Relaxed structures: GeSi9

One point defect at a time was put into GeSi9: Si vacancy (site 5 of 9); Si vacancy (site 9 of 9); Si interstitial. The perfect cell has 30 atoms. Its lattice was held, and the atoms relaxed.

A neutral Si vacancy (site 5 of 9) in GeSi9 (Cm), 30-atom cell, relaxed in PBEsol (GPAW):
29
Lattice="-6.4033 -5.802 0.0019 -6.4033 5.802 0.0019 4.6593 0 -8.2297" pbc="T T T"
Si 0.71 -1.934 -7.853
Si -5.962 -0.051 -7.858
Si 0.442 1.985 -7.86
Ge -3.205 3.868 -7.652
Ge -3.539 -3.84 -7.421
Ge -3.539 -0.028 -7.421
Si -2.918 1.956 -6.169
Si -2.918 5.78 -6.169
Si -2.865 -1.934 -6.127
Si -0.488 -1.934 -5.772
Si -7.006 0.021 -5.74
Si -0.603 1.913 -5.742
Si -6.437 -1.934 -4.514
Si 0.035 -0.003 -4.49
Si -6.369 1.937 -4.488
Si -4.069 -1.934 -4.079
Si -10.443 -0.001 -4.091
Si -4.039 1.935 -4.093
Si -3.399 -3.843 -2.844
Si -3.399 -0.025 -2.844
Si -3.632 3.868 -2.791
Si -7.649 -1.934 -2.456
Si -1.048 -0.104 -2.395
Si -7.451 2.038 -2.393
Si -6.968 -3.877 -1.265
Si -6.968 0.009 -1.265
Si -5.14 3.868 -0.851
Si -4.64 -3.854 -0.824
Si -4.64 -0.014 -0.824

A neutral Si vacancy (site 9 of 9) in GeSi9 (Cm), 30-atom cell, relaxed in PBEsol (GPAW):
29
Lattice="-6.4033 -5.802 0.0019 -6.4033 5.802 0.0019 4.6593 0 -8.2297" pbc="T T T"
Si 0.58 -1.935 -7.854
Si -5.823 0.001 -7.852
Si 0.353 1.934 -7.668
Ge -3.595 -3.868 -7.344
Ge -3.454 0.27 -7.341
Ge -3.454 3.598 -7.341
Si -2.903 -1.839 -6.14
Si -2.903 5.707 -6.14
Si -0.558 -1.931 -5.779
Si -6.962 -0.003 -5.777
Si -0.997 1.934 -5.578
Si -6.171 1.934 -4.645
Si -6.445 -1.945 -4.514
Si -0.042 0.011 -4.516
Si -3.691 1.934 -4.337
Si -4.087 -1.932 -4.105
Si 2.317 -0.002 -4.107
Si -3.438 -3.868 -2.905
Si -3.486 0.035 -2.901
Si -3.486 3.833 -2.901
Si -7.445 1.934 -2.58
Si -7.579 -1.896 -2.443
Si -1.176 -0.038 -2.444
Si -7.04 -3.868 -1.244
Si -6.971 0.044 -1.241
Si -6.971 3.824 -1.241
Si -4.682 -3.868 -0.849
Si -4.654 0.044 -0.826
Si -4.654 3.824 -0.826

A neutral Si interstitial in GeSi9 (Cm), 30-atom cell, relaxed in PBEsol (GPAW):
31
Lattice="-6.4033 -5.802 0.0019 -6.4033 5.802 0.0019 4.6593 0 -8.2297" pbc="T T T"
Si 0.538 -1.805 -7.904
Si -5.866 -0.129 -7.902
Si 0.568 1.934 -7.801
Ge -3.477 -3.868 -7.408
Ge -3.457 -0.061 -7.413
Ge -3.457 3.929 -7.413
Si -5.488 1.934 -6.607
Si -2.88 -1.974 -6.099
Si -9.283 0.04 -6.098
Si -2.896 1.934 -6.149
Si -0.551 1.934 -5.75
Si -0.568 -1.931 -5.743
Si -6.971 -0.003 -5.741
Si -6.358 -1.941 -4.533
Si 0.045 0.007 -4.535
Si -6.426 1.934 -4.355
Si -4.055 -1.93 -4.076
Si -10.458 -0.004 -4.074
Si -4.055 1.934 -4.082
Si -3.53 -3.868 -2.859
Si -3.44 0.003 -2.898
Si -3.44 3.865 -2.898
Si -7.531 -1.941 -2.497
Si -1.128 0.007 -2.499
Si -7.651 1.934 -2.366
Si -6.978 -3.868 -1.268
Si -6.966 -0.016 -1.286
Si -6.966 3.884 -1.286
Si -4.665 0.109 -0.905
Si -4.665 3.759 -0.905
Si -4.686 -3.868 -0.807
